Crystal record: Ta6V4Au5 (P42/mnm)

The starting structure is that of Ta2Au (P42/mnm), with the Ta on one of its sites replaced by V.

VASP relaxed the atoms and the lattice in PBE, with PBE PAW potentials (V_pv, Ta_pv, Au), a 520 eV cutoff, Gaussian smearing of 0.1 eV and 3×3×5 k-points along the computed cell's own vectors. The spins are collinear and spin–orbit coupling is left out, so no moment has an orbital part. An atom's moment is the part within a sphere round it, so the atoms' moments needn't add up to the cell's. In a test, such moments on V to Ni lay typically 0.2 to 0.4 μB from measured ordered moments. In a test, a search of spin orders like the one below ended with antiparallel spins for three in four known antiferromagnets, and with parallel ones for seven in eight ferromagnets.

Computing times, on virtual CPUs of a shared Intel Xeon server
Method | k-points | Work | Runs | Total CPU time
PBE (VASP) | 3×3×5 | 1 cell of 30 atoms, relaxed | 7 | 7.8 h
A total includes any relaxation, mostly from another method's geometry, and further runs for band edges, spin states, other properties or references, whose cells and meshes can differ.

The PBE formation energy is against the pure elements, each relaxed by the same method, and has no fitted corrections. In a test on known compounds, such values lay typically 0.05 eV per atom from measured enthalpies, and over 0.18 in one case of ten. It doesn't show whether the crystal is stable against other compounds.

The crystal is tetragonal (P42/mnm). Its 30-atom cell in extended XYZ format, in Å:
30
Lattice="9.9617 0 0 0 9.9617 0 0 0 5.0749" pbc="T T T"
V 3.165 6.797 1.263
V 6.797 3.165 1.263
V 1.816 1.816 3.8
V 8.146 8.146 3.8
V 6.797 3.165 3.812
V 3.165 6.797 3.812
V 8.146 8.146 1.275
V 1.816 1.816 1.275
Ta 1.033 8.928 2.537
Ta 8.928 1.033 2.537
Ta 3.948 3.948 0
Ta 6.014 6.014 0
Ta 3.693 9.604 2.537
Ta 6.269 0.358 2.537
Ta 1.288 4.623 0
Ta 8.674 5.339 0
Ta 9.604 3.693 2.537
Ta 0.358 6.269 2.537
Ta 4.623 1.288 0
Ta 5.339 8.674 0
Au 4.981 4.981 2.537
Au 0 0 0
Au 4.328 2.335 2.537
Au 5.634 7.627 2.537
Au 0.653 7.316 0
Au 9.309 2.646 0
Au 2.335 4.328 2.537
Au 7.627 5.634 2.537
Au 7.316 0.653 0
Au 2.646 9.309 0

Spin moments in μB, in the same order of atoms:
PBE: 0.72 0.72 0.72 0.72 −0.72 −0.72 −0.72 −0.72 0.00 0.00 0.00 0.00 0.00 0.00 0.00 0.00 0.00 0.00 0.00 0.00 0.00 0.00 0.00 0.00 0.00 0.00 0.00 0.00 0.00 0.00

Net spin moment of the 30-atom cell: PBE gives 0.00 μB
Formation energy: PBE gives −0.003 eV/atom
Volume: PBE gives 16.79 Å³ per atom

In PBE the state given has antiparallel spins that cancel, and no gap or one of under 0.1 eV. Its spins started with sizes of 2.5 μB on V. The crystal was first relaxed from a start with parallel spins, and two other patterns of signs were then tried at that geometry. The lower lay 2 meV per atom of V below the first state, so it was relaxed in its turn and is the one given. The first had no atom with a moment of 0.1 μB or more, with a net moment of 0.00 μB for this cell. So small a difference leaves the true order open. The relaxation kept the symmetry of the atoms and their starting spins. Any distortions of under 0.02 Å were then averaged out.